Crystal record: LaBiAl2O6 (R32)

LaBiAl2O6 was built from LaYAl2O6 (R32; itself made from LaAlO3 by substitution) by replacing Y by Lu, then replacing Lu by Bi.

Method
We optimised the atoms and lattice with plane-wave PBE in VASP, keeping the symmetry. We then ran the hybrid HSE06@PBE (GPAW) on the result. For comparison we relaxed it with the machine-learned potential MACE-MPA-0.

Computing times, on virtual CPUs of a shared server
Method | k-points | One run
PBE (VASP) | 6×6×6 | not given
HSE06@PBE (GPAW) | 3×3×3 | 2.3 min on 2 CPUs
MACE-MPA-0 | n/a | under 1 s on 1 CPU
One run is the wall time to compute the 10-atom cell from scratch, at fixed geometry with those k-points, plus any analysis of its bands, orbitals and charges, which differs between methods.

Spin-orbit coupling is left out of the properties listed below, though the crystal holds Bi. In PBE, the valence edge lies off the points of symmetry and was only roughly located, which at times puts the hole mass 10% or more off.

Structure
The crystal is trigonal, R32 (No. 155, hexagonal axes), with a = 5.413 Å, c = 13.142 Å. Its sites are O 9d (0, 0.4535, 0), 9e (0, 0.5539, 1/2); Al 6c (0, 0, 0.2504); Bi 3b (0, 0, 1/2); La 3a (0, 0, 0). Bi has 3 O at 2.41 Å.

Properties
Property | Method and value
Band gap (eV) | PBE gives 2.69, HSE06@PBE gives 3.86
Formation energy (eV/atom) | PBE gives −2.691
Volume per atom (Å³) | PBE gives 11.11, MACE-MPA-0 gives 11.21
Harmonic-mean electron mass (m_e) | PBE gives 0.331
Harmonic-mean hole mass (m_e) | PBE gives 1.87

In PBE the gap is indirect; the valence edge is mainly O p; the conduction edge is mainly Bi p. mBJ in the program VASP has no result, as it failed a test of convergence.

Stability
At 0 K, MACE-MPA-0 finds it unstable, with imaginary vibration at the zone centre (down to 104i cm⁻¹).